Relaxed structures: MgGeO3

Films of MgGeO3 with (11-20) faces were cut to different thicknesses. Each has the bulk's composition, and bare surfaces. Indices refer to the conventional cell of the ordered crystal (R-3). The in-plane lattice was held at the bulk's, and all atoms relaxed.

The (11-20) surface of MgGeO3 (R-3), 5.0 Å film, relaxed in PBEsol (VASP):
20
Lattice="7.3389 0.0001 0 -0.6299 5.3706 0 0 0 17.4406" pbc="T T F"
O 5.771 2.253 6.595
O 0.202 4.966 6.735
O 2.977 1.013 6.806
Mg 0.327 1.489 7.059
Ge 4.646 1.18 7.488
Mg 5.993 4.021 7.614
Ge 1.777 4.788 7.582
O 3.734 4.634 7.82
O 1.27 2.961 8.052
O 6.384 0.606 8.413
O 4.309 2.08 9.028
O 1.455 5.095 9.389
O 6.33 3.422 9.62
Mg 4.071 4.035 9.827
Ge 0.948 3.268 9.859
Ge 6.047 1.505 9.953
Mg 3.028 1.196 10.381
O 0.378 1.673 10.634
O 2.523 3.09 10.705
O 4.922 0.432 10.845

The (11-20) surface of MgGeO3 (R-3), 7.4 Å film, relaxed in PBEsol (VASP):
30
Lattice="7.3389 0.0001 0 -0.6299 5.3706 0 0 0 19.9214" pbc="T T F"
O 5.75 2.262 6.626
O 0.191 5.044 6.615
O 3.056 1.054 6.778
Mg 0.356 1.556 7.199
Mg 5.946 4.098 7.4
Ge 1.783 4.828 7.447
Ge 4.686 1.173 7.567
O 3.787 4.616 7.76
O 1.334 3.085 8.125
O 6.385 0.692 8.482
O 1.299 5.358 9.115
O 4.231 1.892 9.228
O 6.242 3.426 9.337
Mg 4.197 3.908 9.677
Ge 0.683 3.757 9.859
Ge 6.026 1.614 10.062
Mg 2.512 1.463 10.244
O 0.467 1.945 10.584
O 2.478 3.479 10.694
O 5.41 0.012 10.806
O 0.324 4.679 11.439
O 5.375 2.286 11.797
O 2.921 0.755 12.161
Ge 2.023 4.198 12.354
Ge 4.925 0.543 12.475
Mg 0.763 1.273 12.521
Mg 6.353 3.815 12.722
O 3.653 4.317 13.143
O 6.518 0.327 13.306
O 0.959 3.108 13.295

The (11-20) surface of MgGeO3 (R-3), 9.9 Å film, relaxed in PBEsol (VASP):
40
Lattice="7.3389 0.0001 0 -0.6299 5.3706 0 0 0 22.4023" pbc="T T F"
O 5.76 2.172 6.581
O 0.217 4.884 6.651
O 3.021 0.94 6.797
Mg 0.424 1.447 7.216
Mg 5.92 4.005 7.39
Ge 4.681 1.108 7.534
Ge 1.801 4.699 7.51
O 3.799 4.565 7.827
O 1.429 2.96 8.246
O 6.397 0.659 8.475
O 4.251 1.893 9.138
O 1.223 5.312 9.135
O 6.297 3.449 9.297
Mg 4.282 3.921 9.84
Mg 2.441 1.597 9.971
Ge 6.041 1.637 9.995
Ge 0.675 3.751 9.967
O 0.449 1.924 10.605
O 2.465 3.54 10.75
O 5.507 0.124 10.952
O 5.187 2.561 11.45
O 0.26 4.516 11.652
O 2.906 0.761 11.797
Ge 4.653 1.049 12.407
Mg 0.913 1.089 12.432
Ge 2.05 4.305 12.435
Mg 5.782 4.135 12.563
O 3.767 4.607 13.106
O 6.443 0.793 13.264
O 1.502 2.744 13.267
O 4.296 2.027 13.927
O 1.295 5.096 14.156
O 6.265 3.491 14.575
Ge 6.012 1.577 14.869
Ge 0.924 3.357 14.892
Mg 4.143 4.051 15.013
Mg 2.93 1.238 15.186
O 0.333 1.746 15.606
O 4.934 0.514 15.821
O 2.508 3.172 15.752
